Sn3Si2 (Cm)

The starting structure is that of Sn (Fd-3m), with 2/5 of the Sn replaced by Si in one ordered arrangement.

We optimised the atoms and lattice with plane-wave r2SCAN in VASP, keeping the symmetry. We then ran the hybrid B3LYP (VASP) on the result. For comparison we relaxed it with PBEsol (VASP) and the machine-learned potential SevenNet-0.

Computing times, on virtual CPUs of a shared Intel Xeon server
Method | k-points | One run
r2SCAN (VASP) | 7×7×7 | not given
r2SCAN (GPAW) | 7×7×7 | 21 min on 8 CPUs
PBEsol (VASP) | 7×7×7 | not given
LAK (VASP) | 7×7×7 | not given
B3LYP (VASP) | 4×4×4 | not given
SevenNet-0 | n/a | under 1 s on 1 CPU
One run is the wall time to compute the 10-atom cell from scratch, at fixed geometry with those k-points, plus any analysis of its bands, orbitals and charges, which differs between methods.

The crystal is monoclinic (Cm). Its primitive cell in extended XYZ format, in Å:
10
Lattice="1.2575 -4.1393 0 -7.4546 -0.0039 -0.0033 -1.2844 -2.6508 -9.2433" pbc="T T T"
Si -6.105 -4.115 -5.141
Si -3.866 -3.435 -4.734
Si -4.893 -1.486 -1.014
Si -2.591 -3.048 -6.692
Sn -7.546 -2.292 -6.373
Sn -3.865 -1.174 -3.387
Sn 0.065 -4.501 -2.909
Sn 0.117 -2.225 -1.317
Sn -5.039 -6.052 -8.893
Sn -2.456 -5.268 -8.084

Band gap (eV): r2SCAN gives 0.34, B3LYP gives 0.97, PBEsol gives 0.07
Formation energy (eV/atom): r2SCAN gives 0.114, PBEsol gives 0.102, SevenNet-0 gives 0.141
Volume per atom (Å³): r2SCAN gives 28.52, PBEsol gives 28.22, SevenNet-0 gives 29.20
Bulk modulus (GPa): SevenNet-0 gives 51
Harmonic-mean hole mass (m_e): r2SCAN gives 0.07

In r2SCAN the gap is indirect; the valence edge is mainly Sn p; the conduction edge is mainly Sn s and Si s.

At 0 K, SevenNet-0 finds no imaginary vibration in a supercell of 80 atoms. In r2SCAN it is unstable against its elements.